Relaxed structures: BeMgSe2

In BeMgSe2, a fraction x of the Mg atoms was replaced by Cd. Every composition used one cell of 12 atoms with 3 of these sites, and the atoms and the lattice relaxed.

BeMgSe2 (C2), relaxed in r2SCAN (our DFT code):
{"group": "C2", "cell": {"a": 5.475, "b": 5.474, "c": 5.733, "beta": 90.01}, "sites": [["Be", "2b", 0, 0.5, 0.5], ["Mg", "2a", 0, 0, 0], ["Se", "4c", 0.25, 0.75, 0.7136]]}

BeMgSe2 (C2), relaxed in PBEsol (our DFT code):
{"group": "C2", "cell": {"a": 5.437, "b": 5.435, "c": 5.734, "beta": 90.02}, "sites": [["Be", "2b", 0, 0.5, 0.5], ["Mg", "2a", 0, 0, 0], ["Se", "4c", 0.25, 0.75, 0.7111]]}

BeMgSe2 (C2), relaxed in LDA (GPAW):
{"group": "C2", "cell": {"a": 5.388, "b": 5.385, "c": 5.681, "beta": 90.02}, "sites": [["Be", "2b", 0, 0.5, 0.5], ["Mg", "2a", 0, 0, 0], ["Se", "4c", 0.25, 0.75, 0.7118]]}

BeMgSe2 (C2), relaxed in TM (VASP):
{"group": "C2", "cell": {"a": 5.432, "b": 5.43, "c": 5.726, "beta": 90.01}, "sites": [["Be", "2b", 0, 0.5, 0.5], ["Mg", "2a", 0, 0.9999, 0], ["Se", "4c", 0.25, 0.25, 0.2875]]}

Be3Mg2CdSe6 (C2), relaxed in PBEsol (our DFT code):
{"group": "C2", "cell": {"a": 12.762, "b": 5.447, "c": 7.939, "beta": 111.37}, "sites": [["Be", "2b", 0, 0.9992, 0.5], ["Be", "4c", 0.1669, 0.5005, 0.8318], ["Cd", "2a", 0, 0.9995, 0], ["Mg", "4c", 0.1667, 0.5003, 0.3337], ["Se", "4c", 0.0128, 0.2554, 0.7319], ["Se", "4c", 0.1539, 0.751, 0.5957], ["Se", "4c", 0.1831, 0.7435, 0.0719]]}

Be3Mg2CdSe6 (C2), relaxed in LDA (GPAW):
{"group": "C2", "cell": {"a": 12.635, "b": 5.396, "c": 7.862, "beta": 111.33}, "sites": [["Be", "2b", 0, 0.9991, 0.5], ["Be", "4c", 0.1669, 0.5006, 0.8319], ["Cd", "2a", 0, 0.9995, 0], ["Mg", "4c", 0.1667, 0.5003, 0.3335], ["Se", "4c", 0.0126, 0.2551, 0.7323], ["Se", "4c", 0.1541, 0.7509, 0.5955], ["Se", "4c", 0.1828, 0.7438, 0.0721]]}

Be3Mg2CdSe6 (C2), relaxed in TM (VASP):
{"group": "C2", "cell": {"a": 12.78, "b": 5.441, "c": 7.944, "beta": 111.54}, "sites": [["Be", "2b", 0, 0.9993, 0.5], ["Be", "4c", 0.167, 0.5005, 0.831], ["Cd", "2a", 0, 0.9994, 0], ["Mg", "4c", 0.1666, 0.5004, 0.3334], ["Se", "4c", 0.0124, 0.2568, 0.731], ["Se", "4c", 0.1545, 0.7515, 0.5948], ["Se", "4c", 0.1836, 0.7415, 0.0724]]}

Be3MgCd2Se6 (C2), relaxed in PBEsol (our DFT code):
{"group": "C2", "cell": {"a": 12.819, "b": 5.467, "c": 7.972, "beta": 111.43}, "sites": [["Be", "2b", 0, 0.6672, 0.5], ["Be", "4c", 0.1667, 0.1666, 0.8341], ["Cd", "4c", 0.1657, 0.1662, 0.3308], ["Mg", "2a", 0, 0.6675, 0], ["Se", "4c", 0.0167, 0.9108, 0.7392], ["Se", "4c", 0.1508, 0.4156, 0.5988], ["Se", "4c", 0.1791, 0.4234, 0.0648]]}

Be3MgCd2Se6 (C2), relaxed in LDA (GPAW):
{"group": "C2", "cell": {"a": 12.681, "b": 5.416, "c": 7.89, "beta": 111.34}, "sites": [["Be", "2b", 0, 0.6672, 0.5], ["Be", "4c", 0.1667, 0.1666, 0.8339], ["Cd", "4c", 0.1656, 0.1662, 0.3307], ["Mg", "2a", 0, 0.6676, 0], ["Se", "4c", 0.0165, 0.911, 0.7394], ["Se", "4c", 0.1512, 0.4157, 0.5984], ["Se", "4c", 0.1789, 0.4232, 0.0651]]}

Be3MgCd2Se6 (C2), relaxed in TM (VASP):
{"group": "C2", "cell": {"a": 12.885, "b": 5.455, "c": 7.993, "beta": 111.88}, "sites": [["Be", "2b", 0, 0.6675, 0.5], ["Be", "4c", 0.1664, 0.1664, 0.8353], ["Cd", "4c", 0.1663, 0.1662, 0.3319], ["Mg", "2a", 0, 0.6675, 0], ["Se", "4c", 0.0168, 0.9096, 0.7401], ["Se", "4c", 0.15, 0.415, 0.6001], ["Se", "4c", 0.1787, 0.4253, 0.0647]]}

BeCdSe2 (C2), relaxed in r2SCAN (our DFT code):
{"group": "C2", "cell": {"a": 5.534, "b": 5.531, "c": 5.874, "beta": 90.01}, "sites": [["Be", "2b", 0, 0.4999, 0.5], ["Cd", "2a", 0, 0.0001, 0], ["Se", "4c", 0.2499, 0.75, 0.7026]]}

BeCdSe2 (C2), relaxed in PBEsol (our DFT code):
{"group": "C2", "cell": {"a": 5.496, "b": 5.493, "c": 5.817, "beta": 90.01}, "sites": [["Be", "2b", 0, 0.4999, 0.5], ["Cd", "2a", 0, 0.0001, 0], ["Se", "4c", 0.2499, 0.75, 0.7022]]}

BeCdSe2 (C2), relaxed in LDA (GPAW):
{"group": "C2", "cell": {"a": 5.446, "b": 5.442, "c": 5.744, "beta": 90.02}, "sites": [["Be", "2b", 0, 0.4998, 0.5], ["Cd", "2a", 0, 0.0001, 0], ["Se", "4c", 0.2499, 0.75, 0.7032]]}

BeCdSe2 (C2), relaxed in TM (VASP):
{"group": "C2", "cell": {"a": 5.474, "b": 5.471, "c": 5.893, "beta": 90.01}, "sites": [["Be", "2b", 0, 0.4999, 0.5], ["Cd", "2a", 0, 0.0001, 0], ["Se", "4c", 0.2499, 0.75, 0.7007]]}
